Relaxed structures: La2TiRuO6

In La2TiRuO6, every Ru atom was replaced by Sc, Fe or Bi. Each began in the structure of La2TiRuO6, and the atoms and the lattice relaxed within its symmetry.

La2TiRuO6 (P4/mmm), unstable to distortion according to a learned potential, relaxed in PBEsol (our DFT code):
{"group": "P4/mmm", "cell": {"a": 3.946, "c": 7.718}, "sites": [["La", "2g", 0, 0, 0.2362], ["O", "2e", 0, 0.5, 0.5], ["O", "2f", 0, 0.5, 0], ["O", "2h", 0.5, 0.5, 0.2558], ["Ru", "1c", 0.5, 0.5, 0], ["Ti", "1d", 0.5, 0.5, 0.5]]}

La2TiRuO6 (P4/mmm), unstable to distortion according to a learned potential, relaxed in WC (SIESTA):
{"group": "P4/mmm", "cell": {"a": 3.955, "c": 7.734}, "sites": [["La", "2g", 0, 0, 0.2378], ["O", "2e", 0, 0.5, 0.5], ["O", "2f", 0, 0.5, 0], ["O", "2h", 0.5, 0.5, 0.2561], ["Ru", "1c", 0.5, 0.5, 0], ["Ti", "1d", 0.5, 0.5, 0.5]]}

La2TiScO6 (P4/mmm), unstable to distortion according to a learned potential, relaxed in PBEsol (our DFT code):
{"group": "P4/mmm", "cell": {"a": 3.971, "c": 7.914}, "sites": [["La", "2g", 0, 0, 0.2511], ["O", "2e", 0, 0.5, 0.5], ["O", "2f", 0, 0.5, 0], ["O", "2h", 0.5, 0.5, 0.2572], ["Sc", "1c", 0.5, 0.5, 0], ["Ti", "1d", 0.5, 0.5, 0.5]]}

La2TiFeO6 (P4/mmm), spin-polarized, unstable to distortion according to a learned potential, relaxed in PBEsol (our DFT code):
{"group": "P4/mmm", "cell": {"a": 3.869, "c": 7.608}, "sites": [["Fe", "1c", 0.5, 0.5, 0], ["La", "2g", 0, 0, 0.2329], ["O", "2e", 0, 0.5, 0.5], ["O", "2f", 0, 0.5, 0], ["O", "2h", 0.5, 0.5, 0.2481], ["Ti", "1d", 0.5, 0.5, 0.5]]}

La2TiBiO6 (P4/mmm), unstable to distortion according to a learned potential, relaxed in PBEsol (our DFT code):
{"group": "P4/mmm", "cell": {"a": 4.209, "c": 8.213}, "sites": [["Bi", "1c", 0.5, 0.5, 0], ["La", "2g", 0, 0, 0.2842], ["O", "2e", 0, 0.5, 0.5], ["O", "2f", 0, 0.5, 0], ["O", "2h", 0.5, 0.5, 0.2747], ["Ti", "1d", 0.5, 0.5, 0.5]]}

La2TiBiO6 (P4/mmm), unstable to distortion according to a learned potential, relaxed in WC (SIESTA):
{"group": "P4/mmm", "cell": {"a": 4.23, "c": 8.237}, "sites": [["Bi", "1c", 0.5, 0.5, 0], ["La", "2g", 0, 0, 0.2788], ["O", "2e", 0, 0.5, 0.5], ["O", "2f", 0, 0.5, 0], ["O", "2h", 0.5, 0.5, 0.2755], ["Ti", "1d", 0.5, 0.5, 0.5]]}
